Computed properties of CdHfPd2 (Fm-3m)

This crystal was modelled from MgHfPd2 (Fm-3m) by replacing Mg by Cd.

How was it computed?
Structure relaxed by r2SCAN in our DFT code. Relaxed separately: the hybrid HSE06 (our DFT code), PBEsol (VASP) and the machine-learned potential SevenNet-0.

Computing times, on virtual CPUs of a shared AMD EPYC server
Method | k-points | One run
r2SCAN (our DFT code) | 10×10×10 | 29 s on 1 CPU
r2SCAN (VASP) | 10×10×10 | not given
PBEsol (VASP) | 10×10×10 | not given
SCAN (VASP) | 10×10×10 | not given
r2SCAN-L (VASP) | 10×10×10 | not given
HSE06 (our DFT code) | 8×8×8 | 28 s on 4 CPUs
SevenNet-0 | n/a | under 1 s on 1 CPU
One run is the wall time to compute the 4-atom cell from scratch, at fixed geometry with those k-points, plus any analysis of its bands, orbitals and charges, which differs between methods.

The Fermi velocity is from interpolated bands, which at times puts it 10 to 20% too low. HSE06 tends to make a metal's bands too wide and its moments too large, so a GGA is often nearer to measurement. The density of states is a broadened average over interpolated bands, and can be 20% or more from the value at the Fermi level itself.

Where are the atoms?
The crystal is cubic (Fm-3m). Its primitive cell in extended XYZ format, in Å:
4
Lattice="0 3.2579 3.2579 3.2579 0 3.2579 3.2579 3.2579 0" pbc="T T T"
Cd 0 0 0
Pd 1.629 1.629 1.629
Pd 4.887 4.887 4.887
Hf 3.258 3.258 3.258

What is known of its stability?
At 0 K, PBEsol finds no imaginary vibration at the zone centre, though SevenNet-0 finds almost no stiffness against one strain.

What does the calculation predict?
Property | r2SCAN | HSE06 | PBEsol | SevenNet-0
Formation energy (eV/atom) | −0.620 | −0.725 | −0.612 | −0.604
Volume per atom (Å³) | 17.29 | 17.43 | 16.92 | 17.76
Bulk modulus (GPa) | 154 | 147 | 162 | n/a
Density of states at E_F (states/eV per atom) | 0.52 | 0.46 | 0.55 | n/a
Shear modulus (GPa) | 40 | 41 | 40 | n/a
Debye temperature from elasticity (K) | 238 | 241 | 236 | n/a
Highest phonon at Γ (cm⁻¹) | n/a | 157 | 165 | 128
Mean Fermi velocity (10⁵ m/s) | 6.1 | 7.0 | 5.8 | n/a

It has no band gap in r2SCAN, and the states at the Fermi level are mainly Hf d and Pd d. It has none in HSE06 either.